CuCrVO4 (Imma)

The starting structure is that of LiCuVO4 (Imma), with Cu replaced by Cr, and Li replaced by Cu.

Method
VASP relaxed the atoms and the lattice in PBE+U, with PBE PAW potentials (O, V_pv, Cr_pv, Cu), a 520 eV cutoff, Gaussian smearing of 0.05 eV, U = 3.25 eV on V d, U = 3.7 eV on Cr d and 4×4×4 k-points along the computed cell's own vectors. r2SCAN was run once at that geometry, with no U, from the same starting spins. Its potential for Cr has the 3p shell in the core. The spins are collinear and spin–orbit coupling is left out, so no moment has an orbital part. An atom's moment is the part within a sphere round it, so the atoms' moments needn't add up to the cell's. In a test, such moments on V to Ni lay typically 0.2 to 0.4 μB from measured ordered moments. In a test, a search of spin orders like the one below ended with antiparallel spins for three in four known antiferromagnets, and with parallel ones for seven in eight ferromagnets.

Computing times, on virtual CPUs of a shared server
Method | k-points | Work | Runs | Total CPU time
PBE+U (VASP) | 4×4×4 | 1 cell of 28 atoms, relaxed | 13 | 12 h
r2SCAN (VASP) | 4×4×4 | 1 cell of 28 atoms, fixed geometry | 1 | 2.2 h
A total includes any relaxation, mostly from another method's geometry, and further runs for band edges, spin states, other properties or references, whose cells and meshes can differ.

A machine-learned potential finds that the relaxed structure, once disturbed, distorts and gains about 8 meV per atom or more. The PBE+U formation energy is against the pure elements, each relaxed by the same method but with no U on V or Cr. It includes the fitted corrections of Wang et al. (2021) that the Materials Project uses: −0.687 eV for each O, −1.700 eV for each V and −1.999 eV for each Cr. In a test on known compounds, such values lay typically 0.05 eV per atom from measured enthalpies, and over 0.18 in one case of ten. It doesn't show whether the crystal is stable against other compounds.

Structure
The crystal is orthorhombic (Imma). Its 28-atom cell in fractional coordinates:
a, b, c = 5.796, 6.62, 10.479 Å; α, β, γ = 81.02°, 73.94°, 64.04°
O 0.7801 0.8334 0.1065
O 0.2199 0.9235 0.1366
O 0.2199 0.6666 0.3935
O 0.7801 0.5765 0.3634
O 0.7244 0.4144 0.1381
O 0.2756 0.0856 0.3619
O 0.777 0.0856 0.3619
O 0.223 0.4144 0.1381
O 0.7801 0.3334 0.6065
O 0.2199 0.4235 0.6366
O 0.2199 0.1666 0.8935
O 0.7801 0.0765 0.8634
O 0.7244 0.9144 0.6381
O 0.2756 0.5856 0.8619
O 0.777 0.5856 0.8619
O 0.223 0.9144 0.6381
V 0.8795 0.5557 0.1852
V 0.1205 0.9443 0.3148
V 0.8795 0.0557 0.6852
V 0.1205 0.4443 0.8148
Cr 0 0 0
Cr 0.5 0 0
Cr 0 0.5 0.5
Cr 0.5 0.5 0.5
Cu 0.5 0.5 0
Cu 0.5 0.25 0.25
Cu 0.5 0 0.5
Cu 0.5 0.75 0.75

Spin moments in μB, in the same order of atoms:
PBE+U: 0.00 0.00 0.00 0.00 0.00 0.00 0.00 0.00 0.00 0.00 0.00 0.00 0.00 0.00 0.00 0.00 0.00 0.00 0.00 0.00 3.66 −3.66 −3.66 3.66 0.00 0.00 0.00 0.00
r2SCAN: 0.00 0.00 0.00 0.00 0.00 0.00 0.00 0.00 0.00 0.00 0.00 0.00 0.00 0.00 0.00 0.00 0.00 0.00 0.00 0.00 3.58 −3.58 −3.58 3.58 0.00 0.00 0.00 0.00

Results
Net spin moment of the 28-atom cell: PBE+U gives 0.00 μB, r2SCAN gives 0.00 μB
Formation energy: PBE+U gives −1.855 eV/atom
Volume: PBE+U gives 12.40 Å³ per atom

In PBE+U the state given has antiparallel spins that cancel, and a gap at the computed k-points. Its spins started with sizes of 4 μB on Cr. The cell was doubled to hold this order. The crystal was first relaxed from a start with parallel spins, and two other patterns of signs were then tried at that geometry. The lower lay 49 meV per atom of Cr below the first state, so it was relaxed in its turn and is the one given. The first had parallel spins, with a net moment of 16.00 μB for this cell. An order that wasn't tried may lie lower. The relaxation kept the symmetry of the atoms and their starting spins. Any distortions of under 0.02 Å were then averaged out.